Monoclinic LiTlO from first principles

This crystal was built from NaTlO (Pmmn) by replacing Na by Li, then relaxing it anew from a structure of space group C2/m.

How was it computed?
Structure relaxed by HSE06+D3 in the program VASP. Also run on that structure: RPA@r2SCAN (VASP). Relaxed separately: r2SCAN+D3(BJ) (our DFT code).

Computing times, on virtual CPUs of a shared Intel Xeon server
Method | k-points | One run
HSE06+D3 (VASP) | 5×5×3 | not given
r2SCAN+D3(BJ) (our DFT code) | 9×9×6 | 3.1 min on 1 CPU
r2SCAN (our DFT code) | 9×9×6 | 1.7 min on 1 CPU
MVS (VASP) | 9×9×6 | not given
M06-SX (VASP) | 5×5×3 | not given
RPA@r2SCAN (VASP) | n/a | not given
One run is the wall time to compute the 6-atom cell from scratch, at fixed geometry with those k-points, plus any analysis of its bands, orbitals and charges, which differs between methods. Semilocal runs correct the energies, forces and stresses of HSE06+D3 (VASP) and M06-SX (VASP) for a coarse k-mesh, and a single run's time leaves them out. The RPA's time for a cell covers about twenty starts of its program, on the primitive cell and several k-meshes, which count as one run.

A machine-learned potential finds that this structure, once disturbed, distorts and gains at least 17 meV per atom. Spin-orbit coupling is left out of the properties listed below, though the crystal holds Tl. The RPA's numerical error is about 5 meV per atom in a crystal with a clear gap and 15 in one without, or at times three times that, so it doesn't resolve smaller differences. HSE06+D3 (VASP): In tests on layered crystals, this functional mostly had a layer's own lattice within 1%, but put the layers 2 to 3% too far apart. The HSE06+D3 k-mesh is coarse, which can put its gap about 0.05 eV off.

Where are the atoms?
{"space_group": "C2/m (No. 12)", "abc_angstrom": [11.505, 3.245, 5.59], "angles": [90, 111.1, 90], "sites": [["O", "4i", 0.2474, 0, 0.7317], ["Li", "4i", 0.1897, 0, 0.3615], ["Tl", "4i", 0.3955, 0, 0.1793]]}

Tl has 3 O at 2.47 to 2.48 Å.

What is known of its stability?
At 0 K, rVV10 in our DFT code finds it unstable against strain. In HSE06+D3 another structure, of space group Pmmn, lies 73 meV/atom lower. In RPA@r2SCAN (VASP), at the HSE06+D3 geometry, another structure, of space group Pmmn, lies 59 meV/atom lower.

What does the calculation predict?
Property | HSE06+D3 | r2SCAN+D3(BJ) | RPA@r2SCAN
Band gap (eV) | 1.13 | 0.90 | n/a
Formation energy (eV/atom) | n/a | −1.275 | −1.252
Volume per atom (Å³) | 16.23 | 15.90 | n/a
Harmonic-mean hole mass (m_e) | n/a | 0.62 | n/a

MVS in the program VASP disagrees on the band gap, giving 0.16 eV. The cohesive energies that follow leave out zero-point motion and spin-orbit coupling. Auxiliary-field quantum Monte Carlo (AFQMC, in our DFT code with VASP) gives a cohesive energy of 3.47 ± 0.08 eV/atom at the HSE06+D3 geometry, while PBEsol gives 3.63, r2SCAN gives 3.40, Hartree-Fock gives 1.78 and the RPA on Hartree-Fock's orbitals gives 3.07.